Relaxed structures: K2TaNbO6

One point defect at a time was put into K2TaNbO6: O vacancy (next to 2 Ta); K vacancy; O interstitial. The perfect cell has 30 atoms. Its lattice was held, and the atoms relaxed.

A neutral O interstitial in K2TaNbO6 (P4/mmm), 30-atom cell, spin-polarized, relaxed in PBEsol (VASP):
{"group": "Cmmm", "cell": {"a": 5.64, "b": 16.92, "c": 7.977}, "sites": [["K", "4k", 0, 0, 0.2093], ["K", "8n", 0, 0.333, 0.2482], ["Nb", "2b", 0, 0.5, 0], ["Nb", "4i", 0, 0.1678, 0], ["O", "2d", 0, 0, 0.5], ["O", "4e", 0.25, 0.25, 0], ["O", "4f", 0.25, 0.25, 0.5], ["O", "4l", 0, 0.5, 0.2499], ["O", "8n", 0, 0.1664, 0.249], ["O", "8p", 0.247, 0.4156, 0], ["O", "8q", 0.2292, 0.4093, 0.5], ["Ta", "2c", 0, 0.5, 0.5], ["Ta", "4j", 0, 0.1668, 0.5]]}
